BaAl2PbSi (P3m1)

BaAl2PbSi was built from CaAl2PbSi (P3m1; itself made from CaAl2Si2 by substitution) by replacing Ca by Ba.

We optimised the atoms and lattice with plane-wave PBE in VASP, keeping the symmetry. We then ran r2SCAN (GPAW) on the result. For comparison we relaxed it with the machine-learned potential MACE-MPA-0.

Computing times, on virtual CPUs of a shared server
Method | k-points | One run
PBE (VASP) | 10×10×5 | not given
r2SCAN (GPAW) | 10×10×5 | 5.1 min on 2 CPUs
MACE-MPA-0 | n/a | under 1 s on 1 CPU
One run is the wall time to compute the 5-atom cell from scratch, at fixed geometry with those k-points, plus any analysis of its bands, orbitals and charges, which differs between methods.

The density of states is a broadened average over interpolated bands, and can be 20% or more from the value at the Fermi level itself.

Property | PBE | MACE-MPA-0 | r2SCAN
Formation energy (eV/atom) | −0.152 | −0.167 | n/a
Volume per atom (Å³) | 28.06 | 27.67 | n/a
Density of states within 0.4 eV of E_F (states/eV per atom) | 0.33 | n/a | 0.27

It has no band gap in PBE.

At 0 K, MACE-MPA-0 finds almost no stiffness against one strain.

data_BaAl2PbSi
_symmetry_space_group_name_H-M 'P3m1'
_symmetry_Int_Tables_number 156
_cell_length_a 4.456
_cell_length_b 4.456
_cell_length_c 8.157
_cell_angle_alpha 90
_cell_angle_beta 90
_cell_angle_gamma 120
loop_
_atom_site_label
_atom_site_fract_x
_atom_site_fract_y
_atom_site_fract_z
Al1 0.3333 0.6667 0.3665
Al2 0 0 0.5968
Si1 0 0 0.285
Ba1 0.6667 0.3333 0.0258
Pb1 0.3333 0.6667 0.7259